Relaxed structures from a DFT study of C on Si's site in GeSi (F-43m)

They can include metastable forms and reference structures, such as a clean host or a free molecule. Learned potentials proposed many of the starting structures, and made any amorphous part.

A periodic cell (CGe27Si26), relaxed in r2SCAN:
54
Lattice="-8.3202 0 8.3202 0 8.3202 8.3202 -8.3202 8.3202 0" pbc="T T T"
Ge -5.545 2.771 2.772
Si -6.939 6.98 4.113
Si -9.665 9.703 4.118
Si -4.155 4.167 4.16
Ge -8.32 2.776 5.55
Ge -11.091 5.543 5.546
Ge -5.543 5.548 5.548
Ge -13.86 8.314 5.547
Ge -8.321 8.314 5.544
Ge -11.092 11.092 5.547
Si -9.703 6.934 6.933
Si -4.157 6.941 6.933
Si -6.93 9.711 6.928
Si -9.705 12.488 6.931
Si -6.927 4.127 6.97
Si -12.518 9.701 6.976
Ge -11.088 2.776 8.316
Ge -13.86 5.543 8.317
Ge -8.321 5.539 8.316
Ge -2.772 5.55 8.318
Ge -11.091 8.313 8.317
Ge -5.547 8.319 8.321
Ge -8.318 11.091 8.319
Ge -16.475 8.477 8.485
Ge -14.015 10.934 8.475
Si -9.666 4.124 9.71
Si -6.931 6.93 9.707
Si -12.527 6.984 9.698
C -15.253 9.729 9.696
Si -9.708 9.711 9.707
Si -4.154 9.712 9.705
Si -12.511 12.446 9.707
Si -6.93 12.487 9.706
Si -9.659 15.301 9.717
Ge -14.035 8.485 10.925
Ge -16.481 10.928 10.938
Ge -11.09 5.55 11.091
Ge -8.316 8.319 11.091
Ge -11.092 11.094 11.097
Ge -13.861 13.858 11.097
Ge -8.321 13.862 11.096
Ge -11.092 16.635 11.096
Si -12.52 9.713 12.437
Si -15.253 12.445 12.444
Si -9.705 6.94 12.479
Si -6.932 9.711 12.484
Si -9.705 12.482 12.481
Si -12.477 15.254 12.48
Ge -8.318 5.551 13.864
Ge -11.09 8.325 13.866
Ge -13.861 11.095 13.863
Si -9.662 9.712 15.296
Si -12.477 12.481 15.252
Si -15.241 15.3 15.3

A periodic cell (CGe27Si26, charge -2), relaxed in r2SCAN:
54
Lattice="-8.3202 0 8.3202 0 8.3202 8.3202 -8.3202 8.3202 0" pbc="T T T"
Ge -2.77 2.764 0.018
Ge -5.544 2.761 2.795
Ge -2.793 5.557 2.765
Ge -11.083 8.299 2.811
Si -6.951 6.991 4.102
Si -9.682 9.762 4.126
Si -4.154 4.17 4.182
Ge -5.57 5.554 5.546
Ge -8.361 8.303 5.525
Ge -5.566 11.089 5.539
Ge -8.319 2.766 5.573
Ge -13.844 8.305 5.584
Ge -2.787 8.332 5.551
Ge -11.095 11.065 5.555
Si -9.713 6.922 6.939
Si -4.165 6.932 6.941
Si -6.954 9.689 6.923
Si -9.722 12.491 6.928
Si -6.891 4.101 6.991
Si -12.524 9.773 6.978
Ge -8.337 5.499 8.321
Ge -11.123 8.307 8.29
Ge -5.56 8.309 8.331
Ge -8.338 11.08 8.316
Ge -5.556 13.848 8.325
Ge -11.091 13.87 8.341
Ge -16.467 8.465 8.522
Ge -14.019 10.848 8.487
Si -6.943 6.905 9.713
Si -12.548 6.996 9.7
C -15.274 9.724 9.704
Si -9.73 9.691 9.703
Si -4.155 9.691 9.726
Si -12.532 12.417 9.66
Si -6.941 12.466 9.716
Si -9.656 15.308 9.718
Si -9.673 4.101 9.764
Ge -14.06 8.473 10.909
Ge -16.5 10.852 10.955
Ge -8.323 8.311 11.097
Ge -11.115 11.09 11.09
Ge -13.871 13.816 11.103
Ge -8.333 13.845 11.102
Si -12.546 9.702 12.427
Si -15.315 12.418 12.44
Si -9.716 6.934 12.491
Si -6.932 9.691 12.507
Si -9.711 12.463 12.487
Si -12.495 15.238 12.489
Ge -11.102 13.842 13.875
Ge -16.631 13.876 13.883
Si -9.662 9.691 15.319
Si -12.492 12.465 15.265
Si -15.262 15.313 15.327

A periodic cell (CGe27Si26, charge -1, atomic moments summing to 0.4 μB), relaxed in r2SCAN:
54
Lattice="-8.3202 0 8.3202 0 8.3202 8.3202 -8.3202 8.3202 0" pbc="T T T"
Ge -5.534 2.768 2.783
Ge -11.077 8.309 2.793
Si -6.938 6.986 4.109
Si -9.667 9.74 4.12
Si -4.145 4.168 4.172
Ge -5.546 5.554 5.545
Ge -8.334 8.315 5.532
Ge -8.309 2.773 5.561
Ge -13.842 8.31 5.566
Ge -11.085 11.079 5.551
Si -9.697 6.93 6.934
Si -4.151 6.938 6.936
Si -6.931 9.702 6.925
Si -9.704 12.488 6.93
Si -6.897 4.114 6.98
Si -12.511 9.74 6.974
Ge -11.079 2.773 8.327
Ge -13.857 5.538 8.318
Ge -8.32 5.519 8.318
Ge -11.097 8.312 8.3
Ge -5.544 8.316 8.327
Ge -8.317 11.087 8.319
Ge -11.079 13.874 8.327
Ge -16.449 8.481 8.511
Ge -14.008 10.886 8.478
Si -9.66 4.113 9.739
Si -6.928 6.917 9.709
Si -12.527 6.992 9.697
C -15.253 9.723 9.702
Si -9.71 9.701 9.705
Si -4.144 9.702 9.715
Si -12.514 12.433 9.677
Si -6.925 12.479 9.711
Si -9.645 15.31 9.715
Ge -14.037 8.477 10.918
Ge -16.483 10.886 10.944
Ge -11.094 5.555 11.089
Ge -8.308 8.317 11.094
Ge -11.095 11.097 11.09
Ge -13.858 13.837 11.097
Ge -8.319 13.857 11.098
Si -12.522 9.709 12.43
Si -15.28 12.434 12.439
Si -9.701 6.939 12.483
Si -6.92 9.702 12.496
Si -9.699 12.473 12.483
Si -12.477 15.245 12.482
Ge -11.088 8.329 13.868
Ge -13.867 11.095 13.856
Ge -16.629 13.875 13.875
Ge -11.088 13.855 13.87
Si -9.65 9.701 15.308
Si -12.476 12.471 15.255
Si -15.243 15.308 15.313

A periodic cell (CGe64Si63, charge -1, atomic moments summing to 0.3 μB), relaxed in r2SCAN:
128
Lattice="-11.0936 0 11.0936 0 11.0936 11.0936 -11.0936 11.0936 0" pbc="T T T"
Ge -5.544 5.548 0.003
Ge -5.538 2.771 2.776
Ge -8.318 5.549 2.775
Ge -11.097 8.321 2.777
Ge -13.852 11.088 2.787
Si -9.715 9.769 4.097
Si -12.428 12.497 4.109
Si -4.149 4.163 4.162
Si -6.932 6.945 4.16
Ge -11.091 5.547 5.55
Ge -5.544 5.55 5.549
Ge -8.324 8.352 5.515
Ge -11.107 11.089 5.533
Ge -13.84 13.858 5.522
Ge -8.318 2.772 5.556
Ge -16.634 11.096 5.554
Si -6.932 4.163 6.944
Si -9.708 6.944 6.934
Si -4.16 6.946 6.933
Si -12.487 9.712 6.929
Si -6.936 9.714 6.926
Si -15.256 12.502 6.931
Si -9.714 12.48 6.917
Si -12.482 15.258 6.922
Ge -11.089 2.776 8.334
Ge -8.322 5.525 8.349
Ge -2.776 5.552 8.318
Ge -11.103 8.321 8.32
Ge -5.547 8.327 8.322
Ge -19.4 11.088 8.336
Ge -13.874 11.098 8.311
Ge -8.327 11.097 8.314
Ge -16.666 13.858 8.346
Ge -11.096 13.866 8.31
Ge -5.553 13.871 8.324
Si -12.479 6.928 9.709
Si -6.937 6.937 9.71
Si -15.256 9.713 9.699
Si -9.71 9.709 9.705
Si -4.152 9.715 9.712
Si -12.485 12.485 9.7
Si -6.936 12.479 9.709
Si -15.265 15.257 9.706
Si -9.71 15.257 9.701
Si -12.481 18.041 9.707
Si -9.691 4.103 9.763
Si -18.077 12.497 9.76
Ge -13.855 2.776 11.098
Ge -11.097 5.526 11.09
Ge -5.575 5.526 11.096
Ge -19.41 8.322 11.09
Ge -13.867 8.322 11.085
Ge -8.326 8.318 11.099
Ge -16.653 11.089 11.079
Ge -11.098 11.095 11.088
Ge -5.543 11.096 11.102
Ge -13.875 13.866 11.09
Ge -8.323 13.869 11.092
Ge -11.094 16.645 11.09
Ge -13.834 19.446 11.1
Ge -22.014 11.259 11.269
Ge -19.57 13.678 11.256
Si -12.426 4.104 12.495
Si -15.253 6.944 12.48
Si -9.706 6.916 12.48
Si -12.48 9.709 12.476
Si -6.934 9.708 12.484
Si -18.089 9.771 12.471
C -20.805 12.486 12.475
Si -15.269 12.48 12.472
Si -9.707 12.481 12.479
Si -4.144 12.48 12.488
Si -18.08 15.197 12.464
Si -12.483 15.257 12.475
Si -6.931 15.253 12.482
Si -15.257 18.039 12.478
Si -9.707 18.035 12.48
Si -12.415 20.863 12.486
Ge -19.585 11.257 13.695
Ge -22.029 13.678 13.708
Ge -13.838 5.526 13.865
Ge -11.086 8.319 13.859
Ge -16.672 8.353 13.861
Ge -13.871 11.097 13.86
Ge -8.317 11.095 13.87
Ge -16.651 13.871 13.862
Ge -11.092 13.869 13.864
Ge -19.409 16.618 13.87
Ge -13.869 16.644 13.863
Ge -16.641 19.414 13.875
Si -12.476 6.939 15.249
Si -15.261 9.714 15.249
Si -18.086 12.487 15.193
Si -20.817 15.196 15.198
Si -15.256 15.253 15.245
Si -9.703 9.708 15.254
Si -12.476 12.48 15.251
Si -6.929 12.484 15.259
Si -9.703 15.255 15.257
Si -18.029 18.022 15.251
Si -12.478 18.027 15.252
Si -15.252 20.805 15.26
Ge -11.092 5.526 16.611
Ge -13.865 8.327 16.639
Ge -16.667 11.101 16.612
Ge -11.086 11.096 16.646
Ge -19.419 13.87 16.627
Ge -13.861 13.871 16.634
Ge -16.642 16.632 16.638
Ge -19.405 19.414 16.64
Ge -13.868 19.407 16.64
Si -12.476 9.715 18.035
Si -15.254 12.493 18.026
Si -9.699 12.48 18.044
Si -18.035 15.253 18.022
Si -12.473 15.251 18.031
Si -20.802 18.039 18.023
Si -15.254 18.023 18.026
Si -18.021 20.805 18.03
Ge -13.84 11.101 19.441
Ge -19.416 16.644 19.409
Ge -13.866 16.632 19.415
Ge -22.182 19.446 19.446
Ge -16.639 19.407 19.413
Si -15.251 15.251 20.807
Si -18.028 18.028 20.802
Si -12.421 12.483 20.86
Si -20.795 20.863 20.866

A periodic cell (CGe64Si63), relaxed in r2SCAN:
128
Lattice="-11.0936 0 11.0936 0 11.0936 11.0936 -11.0936 11.0936 0" pbc="T T T"
Ge -5.548 5.544 0.004
Ge -5.544 2.771 2.776
Ge -11.098 8.321 2.778
Ge -5.575 8.349 2.776
Ge -13.865 11.09 2.779
Si -9.717 9.762 4.106
Si -12.427 12.473 4.106
Si -4.157 4.162 4.159
Si -6.937 6.936 4.158
Ge -2.747 2.775 5.52
Ge -11.09 5.545 5.547
Ge -5.545 5.553 5.55
Ge -8.32 8.351 5.518
Ge -11.1 11.091 5.545
Ge -8.319 2.772 5.551
Ge -16.638 11.09 5.552
Si -6.935 4.162 6.938
Si -9.701 6.934 6.93
Si -4.161 6.941 6.934
Si -12.483 9.702 6.932
Si -6.936 9.713 6.929
Si -15.253 12.484 6.934
Si -9.709 12.481 6.926
Si -12.479 15.255 6.929
Ge -11.095 2.778 8.322
Ge -5.573 2.776 8.347
Ge -8.323 5.521 8.349
Ge -2.776 5.552 8.318
Ge -11.095 8.315 8.317
Ge -5.547 8.327 8.322
Ge -0.002 8.349 8.349
Ge -19.409 11.09 8.324
Ge -13.87 11.09 8.317
Ge -8.326 11.095 8.318
Ge -11.096 13.864 8.317
Ge -5.548 13.864 8.322
Ge -8.324 16.638 8.321
Si -12.483 6.931 9.704
Si -6.934 6.931 9.709
Si -15.255 9.702 9.705
Si -9.708 9.702 9.705
Si -4.155 9.713 9.711
Si -12.482 12.476 9.704
Si -6.934 12.476 9.708
Si -9.709 15.249 9.707
Si -15.257 15.255 9.709
Si -12.478 18.029 9.71
Si -9.716 4.108 9.762
Si -18.079 12.475 9.759
Ge -13.867 2.778 11.091
Ge -11.097 5.548 11.091
Ge -5.575 5.52 11.098
Ge -19.41 8.321 11.089
Ge -13.869 8.315 11.093
Ge -8.32 8.318 11.096
Ge -2.744 8.35 11.095
Ge -16.643 11.09 11.088
Ge -11.096 11.089 11.092
Ge -5.545 11.095 11.1
Ge -13.87 13.864 11.091
Ge -8.322 13.862 11.096
Ge -11.092 16.64 11.095
Ge -22.021 11.261 11.259
Ge -19.581 13.702 11.26
Si -12.427 4.108 12.47
Si -15.257 6.934 12.485
Si -9.706 6.929 12.48
Si -12.481 9.702 12.479
Si -6.931 9.703 12.483
Si -18.079 9.759 12.471
C -20.8 12.484 12.48
Si -15.261 12.48 12.478
Si -9.707 12.473 12.481
Si -4.153 12.481 12.483
Si -18.081 15.199 12.49
Si -12.48 15.249 12.478
Si -6.934 15.25 12.483
Si -15.25 18.027 12.476
Si -9.707 18.033 12.48
Si -12.426 20.855 12.49
Ge -19.578 11.259 13.701
Ge -22.021 13.703 13.7
Ge -13.84 5.522 13.865
Ge -11.091 8.318 13.867
Ge -13.869 11.095 13.861
Ge -8.317 11.09 13.871
Ge -16.64 13.872 13.871
Ge -11.092 13.862 13.867
Ge -19.41 16.641 13.87
Ge -13.866 16.638 13.864
Ge -8.323 16.641 13.866
Ge -16.637 19.409 13.869
Si -18.082 12.493 15.199
Si -20.79 15.2 15.199
Si -12.479 6.931 15.253
Si -15.257 9.713 15.251
Si -9.704 9.703 15.257
Si -12.479 12.476 15.253
Si -6.931 12.477 15.258
Si -15.25 15.253 15.255
Si -9.705 15.25 15.254
Si -18.024 18.024 15.257
Si -12.48 18.022 15.254
Si -15.252 20.796 15.257
Ge -11.091 5.52 16.612
Ge -13.867 8.326 16.641
Ge -16.67 11.099 16.611
Ge -11.089 11.095 16.643
Ge -19.411 13.872 16.64
Ge -13.865 13.864 16.641
Ge -16.638 16.638 16.643
Ge -19.413 19.409 16.645
Ge -13.867 19.407 16.641
Si -12.478 9.713 18.031
Si -15.254 12.476 18.027
Si -9.704 12.48 18.034
Si -18.026 15.254 18.029
Si -12.48 15.254 18.026
Si -20.806 18.027 18.03
Si -15.254 18.024 18.027
Si -18.026 20.796 18.03
Ge -13.838 11.099 19.443
Ge -13.87 16.637 19.412
Ge -16.641 19.408 19.414
Si -15.256 15.254 20.799
Si -18.027 18.022 20.8
Si -12.425 12.493 20.855
Si -20.792 20.853 20.853

A periodic cell (CGe27Si26), relaxed in HSE06:
54
Lattice="-8.3202 0 8.3202 0 8.3202 8.3202 -8.3202 8.3202 0" pbc="T T T"
Ge -5.544 2.771 2.773
Ge -2.771 5.548 2.776
Si -6.947 6.981 4.115
Si -9.662 9.696 4.117
Si -4.158 4.166 4.161
Ge -8.318 2.774 5.546
Ge -11.09 5.543 5.546
Ge -5.543 5.55 5.546
Ge -13.861 8.315 5.547
Ge -11.089 11.092 5.543
Ge -8.323 8.313 5.551
Si -9.706 6.932 6.934
Si -4.157 6.939 6.933
Si -6.931 9.711 6.931
Si -9.706 12.486 6.932
Si -6.932 4.128 6.967
Si -12.516 9.701 6.973
Ge -8.318 5.543 8.316
Ge -2.772 5.548 8.32
Ge -11.088 8.316 8.316
Ge -5.545 8.319 8.32
Ge -8.317 11.092 8.319
Ge -16.473 8.482 8.483
Ge -14.022 10.93 8.477
Si -9.671 4.13 9.7
Si -6.93 6.935 9.706
Si -12.52 6.979 9.689
C -15.252 9.724 9.707
Si -9.704 9.711 9.706
Si -4.157 9.711 9.706
Si -12.515 12.445 9.712
Si -6.931 12.485 9.706
Si -9.658 15.301 9.72
Ge -14.026 8.479 10.927
Ge -16.483 10.934 10.934
Ge -8.316 8.319 11.093
Ge -11.088 11.095 11.095
Ge -13.861 13.864 11.096
Ge -8.321 13.86 11.096
Ge -11.094 16.634 11.096
Si -12.518 9.722 12.439
Si -15.245 12.446 12.443
Si -9.704 6.94 12.48
Si -6.93 9.711 12.482
Si -9.705 12.483 12.483
Si -12.477 15.255 12.482
Ge -8.32 5.546 13.864
Ge -11.092 8.321 13.865
Ge -13.862 11.096 13.87
Si -9.666 9.718 15.291
Si -12.474 12.484 15.252
Si -15.239 15.298 15.297
Ge -11.092 11.094 16.638
Ge -13.862 13.86 16.636

A periodic cell (CGe27Si26, charge -1, net moment 1 μB), relaxed in HSE06:
54
Lattice="-8.3202 0 8.3202 0 8.3202 8.3202 -8.3202 8.3202 0" pbc="T T T"
Ge -5.534 2.768 2.783
Ge -11.077 8.309 2.793
Si -6.938 6.986 4.109
Si -9.667 9.74 4.12
Si -4.145 4.168 4.172
Ge -5.546 5.554 5.545
Ge -8.334 8.315 5.532
Ge -8.309 2.773 5.561
Ge -13.842 8.31 5.566
Ge -11.085 11.079 5.551
Si -9.697 6.93 6.934
Si -4.151 6.938 6.936
Si -6.931 9.702 6.925
Si -9.704 12.488 6.93
Si -6.897 4.114 6.98
Si -12.511 9.74 6.974
Ge -11.079 2.773 8.327
Ge -13.857 5.538 8.318
Ge -8.32 5.519 8.318
Ge -11.097 8.312 8.3
Ge -5.544 8.316 8.327
Ge -8.317 11.087 8.319
Ge -11.079 13.874 8.327
Ge -16.449 8.481 8.511
Ge -14.008 10.886 8.478
Si -9.66 4.113 9.739
Si -6.928 6.917 9.709
Si -12.527 6.992 9.697
C -15.253 9.723 9.702
Si -9.71 9.701 9.705
Si -4.144 9.702 9.715
Si -12.514 12.433 9.677
Si -6.925 12.479 9.711
Si -9.645 15.31 9.715
Ge -14.037 8.477 10.918
Ge -16.483 10.886 10.944
Ge -11.094 5.555 11.089
Ge -8.308 8.317 11.094
Ge -11.095 11.097 11.09
Ge -13.858 13.837 11.097
Ge -8.319 13.857 11.098
Si -12.522 9.709 12.43
Si -15.28 12.434 12.439
Si -9.701 6.939 12.483
Si -6.92 9.702 12.496
Si -9.699 12.473 12.483
Si -12.477 15.245 12.482
Ge -11.088 8.329 13.868
Ge -13.867 11.095 13.856
Ge -16.629 13.875 13.875
Ge -11.088 13.855 13.87
Si -9.65 9.701 15.308
Si -12.476 12.471 15.255
Si -15.243 15.308 15.313

A periodic cell (CGe27Si26, charge -2), relaxed in HSE06:
54
Lattice="-8.3202 0 8.3202 0 8.3202 8.3202 -8.3202 8.3202 0" pbc="T T T"
Ge -2.77 2.764 0.018
Ge -5.544 2.761 2.795
Ge -2.793 5.557 2.765
Ge -11.083 8.299 2.811
Si -6.951 6.991 4.102
Si -9.682 9.762 4.126
Si -4.154 4.17 4.182
Ge -5.57 5.554 5.546
Ge -8.361 8.303 5.525
Ge -5.566 11.089 5.539
Ge -8.319 2.766 5.573
Ge -13.844 8.305 5.584
Ge -2.787 8.332 5.551
Ge -11.095 11.065 5.555
Si -9.713 6.922 6.939
Si -4.165 6.932 6.941
Si -6.954 9.689 6.923
Si -9.722 12.491 6.928
Si -6.891 4.101 6.991
Si -12.524 9.773 6.978
Ge -8.337 5.499 8.321
Ge -11.123 8.307 8.29
Ge -5.56 8.309 8.331
Ge -8.338 11.08 8.316
Ge -5.556 13.848 8.325
Ge -11.091 13.87 8.341
Ge -16.467 8.465 8.522
Ge -14.019 10.848 8.487
Si -6.943 6.905 9.713
Si -12.548 6.996 9.7
C -15.274 9.724 9.704
Si -9.73 9.691 9.703
Si -4.155 9.691 9.726
Si -12.532 12.417 9.66
Si -6.941 12.466 9.716
Si -9.656 15.308 9.718
Si -9.673 4.101 9.764
Ge -14.06 8.473 10.909
Ge -16.5 10.852 10.955
Ge -8.323 8.311 11.097
Ge -11.115 11.09 11.09
Ge -13.871 13.816 11.103
Ge -8.333 13.845 11.102
Si -12.546 9.702 12.427
Si -15.315 12.418 12.44
Si -9.716 6.934 12.491
Si -6.932 9.691 12.507
Si -9.711 12.463 12.487
Si -12.495 15.238 12.489
Ge -11.102 13.842 13.875
Ge -16.631 13.876 13.883
Si -9.662 9.691 15.319
Si -12.492 12.465 15.265
Si -15.262 15.313 15.327

A periodic cell (CGe27Si26), relaxed in DD-RSH-CAM:
54
Lattice="-8.3202 0 8.3202 0 8.3202 8.3202 -8.3202 8.3202 0" pbc="T T T"
Ge -5.545 2.771 2.772
Si -6.939 6.98 4.113
Si -9.665 9.703 4.118
Si -4.155 4.167 4.16
Ge -8.32 2.776 5.55
Ge -11.091 5.543 5.546
Ge -5.543 5.548 5.548
Ge -13.86 8.314 5.547
Ge -8.321 8.314 5.544
Ge -11.092 11.092 5.547
Si -9.703 6.934 6.933
Si -4.157 6.941 6.933
Si -6.93 9.711 6.928
Si -9.705 12.488 6.931
Si -6.927 4.127 6.97
Si -12.518 9.701 6.976
Ge -11.088 2.776 8.316
Ge -13.86 5.543 8.317
Ge -8.321 5.539 8.316
Ge -2.772 5.55 8.318
Ge -11.091 8.313 8.317
Ge -5.547 8.319 8.321
Ge -8.318 11.091 8.319
Ge -16.475 8.477 8.485
Ge -14.015 10.934 8.475
Si -9.666 4.124 9.71
Si -6.931 6.93 9.707
Si -12.527 6.984 9.698
C -15.253 9.729 9.696
Si -9.708 9.711 9.707
Si -4.154 9.712 9.705
Si -12.511 12.446 9.707
Si -6.93 12.487 9.706
Si -9.659 15.301 9.717
Ge -14.035 8.485 10.925
Ge -16.481 10.928 10.938
Ge -11.09 5.55 11.091
Ge -8.316 8.319 11.091
Ge -11.092 11.094 11.097
Ge -13.861 13.858 11.097
Ge -8.321 13.862 11.096
Ge -11.092 16.635 11.096
Si -12.52 9.713 12.437
Si -15.253 12.445 12.444
Si -9.705 6.94 12.479
Si -6.932 9.711 12.484
Si -9.705 12.482 12.481
Si -12.477 15.254 12.48
Ge -8.318 5.551 13.864
Ge -11.09 8.325 13.866
Ge -13.861 11.095 13.863
Si -9.662 9.712 15.296
Si -12.477 12.481 15.252
Si -15.241 15.3 15.3

A periodic cell (CGe27Si26, charge -1, net moment 1 μB), relaxed in DD-RSH-CAM:
54
Lattice="-8.3202 0 8.3202 0 8.3202 8.3202 -8.3202 8.3202 0" pbc="T T T"
Ge -5.534 2.768 2.783
Ge -11.077 8.309 2.793
Si -6.938 6.986 4.109
Si -9.667 9.74 4.12
Si -4.145 4.168 4.172
Ge -5.546 5.554 5.545
Ge -8.334 8.315 5.532
Ge -8.309 2.773 5.561
Ge -13.842 8.31 5.566
Ge -11.085 11.079 5.551
Si -9.697 6.93 6.934
Si -4.151 6.938 6.936
Si -6.931 9.702 6.925
Si -9.704 12.488 6.93
Si -6.897 4.114 6.98
Si -12.511 9.74 6.974
Ge -11.079 2.773 8.327
Ge -13.857 5.538 8.318
Ge -8.32 5.519 8.318
Ge -11.097 8.312 8.3
Ge -5.544 8.316 8.327
Ge -8.317 11.087 8.319
Ge -11.079 13.874 8.327
Ge -16.449 8.481 8.511
Ge -14.008 10.886 8.478
Si -9.66 4.113 9.739
Si -6.928 6.917 9.709
Si -12.527 6.992 9.697
C -15.253 9.723 9.702
Si -9.71 9.701 9.705
Si -4.144 9.702 9.715
Si -12.514 12.433 9.677
Si -6.925 12.479 9.711
Si -9.645 15.31 9.715
Ge -14.037 8.477 10.918
Ge -16.483 10.886 10.944
Ge -11.094 5.555 11.089
Ge -8.308 8.317 11.094
Ge -11.095 11.097 11.09
Ge -13.858 13.837 11.097
Ge -8.319 13.857 11.098
Si -12.522 9.709 12.43
Si -15.28 12.434 12.439
Si -9.701 6.939 12.483
Si -6.92 9.702 12.496
Si -9.699 12.473 12.483
Si -12.477 15.245 12.482
Ge -11.088 8.329 13.868
Ge -13.867 11.095 13.856
Ge -16.629 13.875 13.875
Ge -11.088 13.855 13.87
Si -9.65 9.701 15.308
Si -12.476 12.471 15.255
Si -15.243 15.308 15.313

A periodic cell (CGe27Si26, charge -2), relaxed in DD-RSH-CAM:
54
Lattice="-8.3202 0 8.3202 0 8.3202 8.3202 -8.3202 8.3202 0" pbc="T T T"
Ge -2.77 2.764 0.018
Ge -5.544 2.761 2.795
Ge -2.793 5.557 2.765
Ge -11.083 8.299 2.811
Si -6.951 6.991 4.102
Si -9.682 9.762 4.126
Si -4.154 4.17 4.182
Ge -5.57 5.554 5.546
Ge -8.361 8.303 5.525
Ge -5.566 11.089 5.539
Ge -8.319 2.766 5.573
Ge -13.844 8.305 5.584
Ge -2.787 8.332 5.551
Ge -11.095 11.065 5.555
Si -9.713 6.922 6.939
Si -4.165 6.932 6.941
Si -6.954 9.689 6.923
Si -9.722 12.491 6.928
Si -6.891 4.101 6.991
Si -12.524 9.773 6.978
Ge -8.337 5.499 8.321
Ge -11.123 8.307 8.29
Ge -5.56 8.309 8.331
Ge -8.338 11.08 8.316
Ge -5.556 13.848 8.325
Ge -11.091 13.87 8.341
Ge -16.467 8.465 8.522
Ge -14.019 10.848 8.487
Si -6.943 6.905 9.713
Si -12.548 6.996 9.7
C -15.274 9.724 9.704
Si -9.73 9.691 9.703
Si -4.155 9.691 9.726
Si -12.532 12.417 9.66
Si -6.941 12.466 9.716
Si -9.656 15.308 9.718
Si -9.673 4.101 9.764
Ge -14.06 8.473 10.909
Ge -16.5 10.852 10.955
Ge -8.323 8.311 11.097
Ge -11.115 11.09 11.09
Ge -13.871 13.816 11.103
Ge -8.333 13.845 11.102
Si -12.546 9.702 12.427
Si -15.315 12.418 12.44
Si -9.716 6.934 12.491
Si -6.932 9.691 12.507
Si -9.711 12.463 12.487
Si -12.495 15.238 12.489
Ge -11.102 13.842 13.875
Ge -16.631 13.876 13.883
Si -9.662 9.691 15.319
Si -12.492 12.465 15.265
Si -15.262 15.313 15.327
